Relaxed structures: Mn2P2O7

In Mn2P2O7, every Mn atom was replaced by Co or Cu. Each began in the structure of Mn2P2O7, and the atoms and the lattice relaxed within its symmetry.

Mn2P2O7 (C2/m), spin-polarized, relaxed in PBE (GPAW):
{"group": "C2/m", "cell": {"a": 6.741, "b": 8.682, "c": 4.608, "beta": 103.21}, "sites": [["Mn", "4h", 0, 0.3087, 0.5], ["O", "2a", 0, 0, 0], ["O", "4i", 0.1251, 0.5, 0.7914], ["O", "8j", 0.2243, 0.148, 0.7238], ["P", "4i", 0.2159, 0, 0.9076]]}

Cu2P2O7 (C2/m), spin-polarized, relaxed in PBE (GPAW) (doubtful):
{"group": "C2/m", "cell": {"a": 7.178, "b": 8.266, "c": 4.688, "beta": 111.17}, "sites": [["Cu", "4h", 0, 0.3118, 0.5], ["O", "2a", 0, 0, 0], ["O", "4i", 0.1231, 0.5, 0.7779], ["O", "8j", 0.1984, 0.1547, 0.7311], ["P", "4i", 0.1951, 0, 0.9097]]}

Cu2P2O7 (C2/m), held on the lattice of Mn2P2O7, spin-polarized, relaxed in PBE (GPAW):
{"group": "C2/m", "cell": {"a": 6.741, "b": 8.682, "c": 4.608, "beta": 103.2}, "sites": [["Cu", "4h", 0, 0.3091, 0.5], ["O", "2a", 0, 0, 0], ["O", "4i", 0.1225, 0.5, 0.7903], ["O", "8j", 0.2179, 0.1501, 0.7232], ["P", "4i", 0.2136, 0, 0.9064]]}
